Relaxed structures: Ta4InGa

Superlattices of Ta4InGa and Hf4InGa were built with (010) interfaces. Each has n planes of Ta and then n of Hf, and n was varied. Indices refer to the conventional cell of the ordered crystal (C2/m). On the tetragonal axes of the simpler crystal in which Ga and In aren't told apart, (010) is of the type {100}. Each stands free: its atoms and lattice relaxed, so the two kinds of layer share one in-plane lattice. The two pure crystals are given unstrained, in the same structure.

Hf2Ta2InGa (P2/m), 1 + 1 superlattice, relaxed in PBEsol (VASP):
{"group": "P2/m", "cell": {"a": 7.595, "b": 3.175, "c": 10.123, "beta": 111.9}, "sites": [["Ga", "1d", 0.5, 0, 0], ["Ga", "1h", 0.5, 0.5, 0.5], ["Hf", "2m", 0.1721, 0, 0.3238], ["Hf", "2m", 0.3456, 0, 0.6722], ["In", "1a", 0, 0, 0], ["In", "1f", 0, 0.5, 0.5], ["Ta", "2n", 0.1835, 0.5, 0.8429], ["Ta", "2n", 0.3373, 0.5, 0.1502]]}

Hf2Ta2InGa (P2/c), 2 + 2 superlattice, relaxed in PBEsol (VASP):
{"group": "P2/c", "cell": {"a": 7.522, "b": 6.399, "c": 10.102, "beta": 111.73}, "sites": [["Ga", "2f", 0.5, 0.1069, 0.75], ["Ga", "2f", 0.5, 0.354, 0.25], ["Hf", "4g", 0.1787, 0.3708, 0.5836], ["Hf", "4g", 0.3417, 0.3721, 0.9091], ["In", "2e", 0, 0.1162, 0.75], ["In", "2e", 0, 0.3644, 0.25], ["Ta", "4g", 0.1752, 0.1178, 0.079], ["Ta", "4g", 0.3433, 0.119, 0.4163]]}

Hf4InGa (C2/m), relaxed in r2SCAN (VASP):
{"group": "C2/m", "cell": {"a": 11.23, "b": 3.39, "c": 6.854, "beta": 107.63}, "sites": [["Ga", "2c", 0, 0, 0.5], ["Hf", "4i", 0.1592, 0.5, 0.3399], ["Hf", "4i", 0.1653, 0.5, 0.8235], ["In", "2a", 0, 0, 0]]}

Hf4InGa (C2/m), relaxed in PBEsol (VASP):
{"group": "C2/m", "cell": {"a": 11.18, "b": 3.358, "c": 6.809, "beta": 107.57}, "sites": [["Ga", "2c", 0, 0, 0.5], ["Hf", "4i", 0.1591, 0.5, 0.3404], ["Hf", "4i", 0.1656, 0.5, 0.8232], ["In", "2a", 0, 0, 0]]}
